Relaxed structures: LiNbO3

One point defect at a time was put into LiNbO3: Li vacancy; Nb-on-Li antisite; Li interstitial. The perfect cell has 40 atoms. Its lattice was held, and the atoms relaxed.

A neutral Li vacancy in LiNbO3 (R3c), 40-atom cell, spin-polarized, relaxed in PBEsol (Quantum ESPRESSO):
{"group": "R3", "cell": {"a": 10.268, "c": 13.826}, "sites": [["Li", "3a", 0, 0, 0.7766], ["Li", "9b", 0.0023, 0.5011, 0.2818], ["Li", "9b", 0.0047, 0.5014, 0.7822], ["Nb", "3a", 0, 0, 0.4969], ["Nb", "3a", 0, 0, 0.9987], ["Nb", "9b", 0.0028, 0.5008, 0.4974], ["Nb", "9b", 0.0063, 0.504, 0.9986], ["O", "9b", 0.0024, 0.6904, 0.2317], ["O", "9b", 0.0036, 0.3147, 0.7295], ["O", "9b", 0.0056, 0.8149, 0.729], ["O", "9b", 0.0101, 0.2045, 0.2272], ["O", "9b", 0.0151, 0.851, 0.4025], ["O", "9b", 0.0162, 0.1594, 0.8964], ["O", "9b", 0.1692, 0.0238, 0.5668], ["O", "9b", 0.1723, 0.1478, 0.0637]]}

A neutral Li interstitial in LiNbO3 (R3c), 40-atom cell, relaxed in PBEsol (Quantum ESPRESSO):
{"group": "R3", "cell": {"a": 10.268, "c": 13.826}, "sites": [["Li", "3a", 0, 0, 0.1594], ["Li", "3a", 0, 0, 0.3124], ["Li", "3a", 0, 0, 0.7634], ["Li", "9b", 0.0016, 0.5016, 0.2781], ["Li", "9b", 0.1665, 0.8329, 0.1112], ["Nb", "3a", 0, 0, 0.5039], ["Nb", "3a", 0, 0, 0.9759], ["Nb", "9b", 0.006, 0.5033, 0.9961], ["Nb", "9b", 0.1671, 0.8279, 0.8241], ["O", "9b", 0.0026, 0.3155, 0.7316], ["O", "9b", 0.0036, 0.6904, 0.2318], ["O", "9b", 0.0048, 0.8112, 0.7307], ["O", "9b", 0.0048, 0.1796, 0.2315], ["O", "9b", 0.0176, 0.8574, 0.4022], ["O", "9b", 0.0177, 0.1653, 0.8955], ["O", "9b", 0.1652, 0.141, 0.0659], ["O", "9b", 0.1727, 0.0228, 0.5681]]}
